Relaxed structures: Ni3AuInBi

Films of Ni3AuInBi with (11-20) faces were cut to different thicknesses. Each has the bulk's composition, and bare surfaces. The in-plane lattice was held at the bulk's, and all atoms relaxed.

The (11-20) surface of Ni3AuInBi (P3m1), 4.4 Å film, relaxed in r2SCAN:
12
Lattice="5.4633 0 0 0 7.6949 0 0 0 15.2101" pbc="T T F"
Bi 1.835 1.519 5.877
In 3.845 6.304 6.339
Ni 4.436 1.34 6.597
Au 5.317 3.834 6.621
Ni 1.126 6.094 6.987
Ni 2.563 3.994 7.126
Ni 2.563 0.147 8.084
Ni 1.126 2.247 8.223
Ni 4.436 5.187 8.614
Au 5.317 7.681 8.589
In 3.845 2.457 8.871
Bi 1.835 5.366 9.333

The (11-20) surface of Ni3AuInBi (P3m1), 4.4 Å film, relaxed in PBEsol:
12
Lattice="5.4244 0 0 0 7.6553 0 0 0 15.2101" pbc="T T F"
Bi 1.751 1.412 5.941
In 3.834 6.294 6.321
Ni 4.381 1.368 6.616
Au 5.301 3.828 6.631
Ni 1.137 6.108 6.936
Ni 2.582 3.956 7.07
Ni 2.582 0.128 8.14
Ni 1.137 2.28 8.274
Au 5.301 0.001 8.579
Ni 4.381 5.196 8.594
In 3.834 2.466 8.889
Bi 1.751 5.24 9.269

The (11-20) surface of Ni3AuInBi (P3m1), 4.4 Å film, relaxed in r2SCAN+rVV10:
12
Lattice="5.4341 0 0 0 7.6596 0 0 0 15.2101" pbc="T T F"
Bi 1.803 1.475 5.897
In 3.827 6.283 6.338
Ni 4.417 1.332 6.6
Au 5.292 3.822 6.612
Ni 1.124 6.091 6.97
Ni 2.557 3.976 7.1
Ni 2.557 0.146 8.11
Ni 1.124 2.261 8.24
Ni 4.417 5.162 8.61
Au 5.292 7.651 8.599
In 3.827 2.454 8.872
Bi 1.803 5.305 9.313

The (11-20) surface of Ni3AuInBi (P3m1), 6.6 Å film, relaxed in r2SCAN:
18
Lattice="5.4633 0 0 0 7.6949 0 0 0 17.4202" pbc="T T F"
Bi 1.853 1.389 6.109
In 3.777 6.317 6.371
Ni 4.599 1.196 6.535
Au 5.419 3.798 6.626
Ni 0.966 6.676 6.726
Ni 2.76 3.813 6.816
Ni 2.375 0.151 8.71
Ni 1.168 2.348 8.71
In 3.846 2.44 8.71
Ni 4.399 5.086 8.71
Bi 1.703 5.187 8.71
Au 5.124 7.664 8.71
Ni 2.76 3.813 10.604
Ni 0.966 6.676 10.694
Au 5.419 3.798 10.794
Ni 4.599 1.196 10.885
In 3.777 6.317 11.049
Bi 1.853 1.389 11.311

The (11-20) surface of Ni3AuInBi (P3m1), 6.6 Å film, relaxed in PBEsol:
18
Lattice="5.4244 0 0 0 7.6553 0 0 0 17.4202" pbc="T T F"
Bi 1.789 1.362 6.149
In 3.726 6.305 6.393
Ni 4.513 1.223 6.56
Au 5.399 3.81 6.628
Ni 0.943 6.565 6.73
Ni 2.756 3.777 6.785
Au 5.163 0.004 8.71
Ni 2.437 0.122 8.71
Ni 1.173 2.328 8.71
In 3.841 2.466 8.71
Bi 1.706 5.119 8.71
Ni 4.386 5.119 8.71
Ni 2.756 3.777 10.635
Ni 0.943 6.565 10.69
Au 5.399 3.81 10.792
Ni 4.513 1.223 10.861
In 3.726 6.305 11.028
Bi 1.789 1.362 11.272

The (11-20) surface of Ni3AuInBi (P3m1), 6.6 Å film, relaxed in r2SCAN+rVV10:
18
Lattice="5.4341 0 0 0 7.6596 0 0 0 17.4202" pbc="T T F"
Bi 1.826 1.37 6.121
In 3.747 6.295 6.375
Ni 4.556 1.208 6.546
Au 5.397 3.801 6.627
Ni 0.956 6.607 6.73
Ni 2.746 3.79 6.801
Ni 2.39 0.139 8.71
Ni 1.162 2.334 8.71
In 3.83 2.446 8.71
Bi 1.709 5.148 8.71
Ni 4.388 5.088 8.71
Au 5.123 7.642 8.71
Ni 2.746 3.79 10.619
Ni 0.956 6.607 10.691
Au 5.397 3.801 10.794
Ni 4.556 1.208 10.874
In 3.747 6.295 11.046
Bi 1.826 1.37 11.299

The (11-20) surface of Ni3AuInBi (P3m1), 8.8 Å film, relaxed in r2SCAN:
24
Lattice="5.4633 0 0 0 7.6949 0 0 0 19.6303" pbc="T T F"
Bi 1.919 1.367 5.902
In 3.81 6.297 6.305
Ni 4.8 1.035 6.631
Au 5.311 3.923 6.575
Ni 2.5 3.987 6.845
Ni 1.023 6.566 6.755
Ni 2.7 0.171 8.222
Ni 1.118 2.26 8.237
In 3.853 2.549 8.575
Ni 4.267 5.189 8.726
Bi 1.654 5.212 8.93
Au 5.288 7.615 8.891
Bi 1.654 1.365 10.7
Au 5.288 3.767 10.74
Ni 4.267 1.341 10.905
In 3.853 6.397 11.055
Ni 2.7 4.018 11.408
Ni 1.118 6.107 11.393
Ni 2.5 0.139 12.786
Ni 1.023 2.718 12.875
Ni 4.8 4.882 12.999
Au 5.311 0.075 13.055
In 3.81 2.449 13.325
Bi 1.919 5.215 13.729

The (11-20) surface of Ni3AuInBi (P3m1), 8.8 Å film, relaxed in PBEsol:
24
Lattice="5.4244 0 0 0 7.6553 0 0 0 19.6303" pbc="T T F"
Bi 1.914 1.366 5.972
In 3.781 6.277 6.336
Au 5.276 3.883 6.588
Ni 4.74 1.071 6.66
Ni 2.522 3.945 6.826
Ni 1.01 6.532 6.764
Ni 2.668 0.149 8.314
Ni 1.102 2.279 8.303
In 3.812 2.543 8.62
Ni 4.246 5.162 8.723
Bi 1.626 5.144 8.902
Au 5.273 7.581 8.883
Bi 1.626 1.316 10.728
Au 5.273 3.753 10.747
Ni 4.246 1.335 10.907
In 3.812 6.371 11.01
Ni 2.668 3.977 11.316
Ni 1.102 6.107 11.327
Ni 2.522 0.117 12.805
Ni 1.01 2.705 12.867
Au 5.276 0.055 13.042
Ni 4.74 4.898 12.97
In 3.781 2.45 13.294
Bi 1.914 5.193 13.658

The (11-20) surface of Ni3AuInBi (P3m1), 8.8 Å film, relaxed in r2SCAN+rVV10:
24
Lattice="5.4341 0 0 0 7.6596 0 0 0 19.6303" pbc="T T F"
Bi 1.913 1.362 5.942
In 3.786 6.275 6.318
Ni 4.757 1.053 6.646
Au 5.28 3.893 6.582
Ni 2.507 3.956 6.834
Ni 1.015 6.532 6.764
Ni 2.677 0.156 8.278
Ni 1.111 2.271 8.279
In 3.825 2.54 8.602
Ni 4.252 5.169 8.723
Bi 1.643 5.164 8.916
Au 5.272 7.586 8.889
Bi 1.643 1.335 10.715
Au 5.272 3.757 10.741
Ni 4.252 1.339 10.908
In 3.825 6.37 11.028
Ni 2.677 3.985 11.353
Ni 1.111 6.101 11.352
Ni 2.507 0.126 12.796
Ni 1.015 2.702 12.866
Au 5.28 0.063 13.048
Ni 4.757 4.883 12.984
In 3.786 2.445 13.312
Bi 1.913 5.192 13.689
